Relaxed structures: Al7Sb5As2

Hydrostatic pressure was applied to Al7Sb5As2. The atoms and the lattice relaxed at each pressure.

Al7Sb5As2 (R3m), relaxed in HSE06 (VASP):
{"group": "R3m", "cell": {"a": 4.264, "c": 73.203}, "sites": [["Al", "3a", 0, 0, 0.0024], ["Al", "3a", 0, 0, 0.1387], ["Al", "3a", 0, 0, 0.2865], ["Al", "3a", 0, 0, 0.4285], ["Al", "3a", 0, 0, 0.5706], ["Al", "3a", 0, 0, 0.7183], ["Al", "3a", 0, 0, 0.8547], ["As", "3a", 0, 0, 0.105], ["As", "3a", 0, 0, 0.3948], ["Sb", "3a", 0, 0, 0.2501], ["Sb", "3a", 0, 0, 0.5342], ["Sb", "3a", 0, 0, 0.6819], ["Sb", "3a", 0, 0, 0.8183], ["Sb", "3a", 0, 0, 0.966]]}

Al7Sb5As2 (R3m), at 1.5 GPa, relaxed in HSE06 (VASP):
{"group": "R3m", "cell": {"a": 4.23, "c": 72.65}, "sites": [["Al", "3a", 0, 0, 0.1454], ["Al", "3a", 0, 0, 0.2816], ["Al", "3a", 0, 0, 0.4294], ["Al", "3a", 0, 0, 0.5715], ["Al", "3a", 0, 0, 0.7135], ["Al", "3a", 0, 0, 0.8614], ["Al", "3a", 0, 0, 0.9976], ["As", "3a", 0, 0, 0.6052], ["As", "3a", 0, 0, 0.8951], ["Sb", "3a", 0, 0, 0.0339], ["Sb", "3a", 0, 0, 0.1817], ["Sb", "3a", 0, 0, 0.318], ["Sb", "3a", 0, 0, 0.4658], ["Sb", "3a", 0, 0, 0.7499]]}

Al7Sb5As2 (R3m), at 1.5 GPa, relaxed in PBEsol (VASP):
{"group": "R3m", "cell": {"a": 4.23, "c": 72.596}, "sites": [["Al", "3a", 0, 0, 0.1454], ["Al", "3a", 0, 0, 0.2815], ["Al", "3a", 0, 0, 0.4295], ["Al", "3a", 0, 0, 0.5715], ["Al", "3a", 0, 0, 0.7135], ["Al", "3a", 0, 0, 0.8614], ["Al", "3a", 0, 0, 0.9975], ["As", "3a", 0, 0, 0.6052], ["As", "3a", 0, 0, 0.8952], ["Sb", "3a", 0, 0, 0.0339], ["Sb", "3a", 0, 0, 0.1818], ["Sb", "3a", 0, 0, 0.3179], ["Sb", "3a", 0, 0, 0.4658], ["Sb", "3a", 0, 0, 0.7499]]}

Al7Sb5As2 (R3m), at 1.5 GPa, relaxed in r2SCAN (VASP):
{"group": "R3m", "cell": {"a": 4.238, "c": 72.757}, "sites": [["Al", "3a", 0, 0, 0.1454], ["Al", "3a", 0, 0, 0.2815], ["Al", "3a", 0, 0, 0.4294], ["Al", "3a", 0, 0, 0.5715], ["Al", "3a", 0, 0, 0.7135], ["Al", "3a", 0, 0, 0.8614], ["Al", "3a", 0, 0, 0.9975], ["As", "3a", 0, 0, 0.6052], ["As", "3a", 0, 0, 0.8951], ["Sb", "3a", 0, 0, 0.0339], ["Sb", "3a", 0, 0, 0.1818], ["Sb", "3a", 0, 0, 0.318], ["Sb", "3a", 0, 0, 0.4658], ["Sb", "3a", 0, 0, 0.7499]]}

Al7Sb5As2 (R3m), at 3 GPa, relaxed in HSE06 (VASP):
{"group": "R3m", "cell": {"a": 4.199, "c": 72.153}, "sites": [["Al", "3a", 0, 0, 0.0025], ["Al", "3a", 0, 0, 0.1386], ["Al", "3a", 0, 0, 0.2865], ["Al", "3a", 0, 0, 0.4285], ["Al", "3a", 0, 0, 0.5705], ["Al", "3a", 0, 0, 0.7185], ["Al", "3a", 0, 0, 0.8546], ["As", "3a", 0, 0, 0.1048], ["As", "3a", 0, 0, 0.3948], ["Sb", "3a", 0, 0, 0.2501], ["Sb", "3a", 0, 0, 0.5342], ["Sb", "3a", 0, 0, 0.682], ["Sb", "3a", 0, 0, 0.8182], ["Sb", "3a", 0, 0, 0.9661]]}

Al7Sb5As2 (R3m), at 3 GPa, relaxed in PBEsol (VASP):
{"group": "R3m", "cell": {"a": 4.198, "c": 72.079}, "sites": [["Al", "3a", 0, 0, 0.1455], ["Al", "3a", 0, 0, 0.2814], ["Al", "3a", 0, 0, 0.4295], ["Al", "3a", 0, 0, 0.5715], ["Al", "3a", 0, 0, 0.7135], ["Al", "3a", 0, 0, 0.8615], ["Al", "3a", 0, 0, 0.9975], ["As", "3a", 0, 0, 0.6053], ["As", "3a", 0, 0, 0.8953], ["Sb", "3a", 0, 0, 0.0338], ["Sb", "3a", 0, 0, 0.1818], ["Sb", "3a", 0, 0, 0.3179], ["Sb", "3a", 0, 0, 0.4658], ["Sb", "3a", 0, 0, 0.7498]]}

Al7Sb5As2 (R3m), at 3 GPa, relaxed in r2SCAN (VASP):
{"group": "R3m", "cell": {"a": 4.207, "c": 72.256}, "sites": [["Al", "3a", 0, 0, 0.1454], ["Al", "3a", 0, 0, 0.2815], ["Al", "3a", 0, 0, 0.4295], ["Al", "3a", 0, 0, 0.5715], ["Al", "3a", 0, 0, 0.7135], ["Al", "3a", 0, 0, 0.8615], ["Al", "3a", 0, 0, 0.9975], ["As", "3a", 0, 0, 0.6052], ["As", "3a", 0, 0, 0.8952], ["Sb", "3a", 0, 0, 0.0339], ["Sb", "3a", 0, 0, 0.1818], ["Sb", "3a", 0, 0, 0.3179], ["Sb", "3a", 0, 0, 0.4658], ["Sb", "3a", 0, 0, 0.7498]]}

Al7Sb5As2 (R3m), at 4.5 GPa, relaxed in HSE06 (VASP):
{"group": "R3m", "cell": {"a": 4.171, "c": 71.7}, "sites": [["Al", "3a", 0, 0, 0.1454], ["Al", "3a", 0, 0, 0.2815], ["Al", "3a", 0, 0, 0.4295], ["Al", "3a", 0, 0, 0.5715], ["Al", "3a", 0, 0, 0.7135], ["Al", "3a", 0, 0, 0.8615], ["Al", "3a", 0, 0, 0.9975], ["As", "3a", 0, 0, 0.6052], ["As", "3a", 0, 0, 0.8952], ["Sb", "3a", 0, 0, 0.0339], ["Sb", "3a", 0, 0, 0.1818], ["Sb", "3a", 0, 0, 0.3179], ["Sb", "3a", 0, 0, 0.4658], ["Sb", "3a", 0, 0, 0.7498]]}

Al7Sb5As2 (R3m), at 4.5 GPa, relaxed in PBEsol (VASP):
{"group": "R3m", "cell": {"a": 4.168, "c": 71.609}, "sites": [["Al", "3a", 0, 0, 0.0025], ["Al", "3a", 0, 0, 0.1384], ["Al", "3a", 0, 0, 0.2865], ["Al", "3a", 0, 0, 0.4286], ["Al", "3a", 0, 0, 0.5705], ["Al", "3a", 0, 0, 0.7186], ["Al", "3a", 0, 0, 0.8545], ["As", "3a", 0, 0, 0.1046], ["As", "3a", 0, 0, 0.3947], ["Sb", "3a", 0, 0, 0.2502], ["Sb", "3a", 0, 0, 0.5342], ["Sb", "3a", 0, 0, 0.6822], ["Sb", "3a", 0, 0, 0.8182], ["Sb", "3a", 0, 0, 0.9662]]}

Al7Sb5As2 (R3m), at 4.5 GPa, relaxed in r2SCAN (VASP):
{"group": "R3m", "cell": {"a": 4.178, "c": 71.8}, "sites": [["Al", "3a", 0, 0, 0.0025], ["Al", "3a", 0, 0, 0.1384], ["Al", "3a", 0, 0, 0.2865], ["Al", "3a", 0, 0, 0.4285], ["Al", "3a", 0, 0, 0.5705], ["Al", "3a", 0, 0, 0.7186], ["Al", "3a", 0, 0, 0.8545], ["As", "3a", 0, 0, 0.1047], ["As", "3a", 0, 0, 0.3948], ["Sb", "3a", 0, 0, 0.2502], ["Sb", "3a", 0, 0, 0.5342], ["Sb", "3a", 0, 0, 0.6822], ["Sb", "3a", 0, 0, 0.8182], ["Sb", "3a", 0, 0, 0.9662]]}
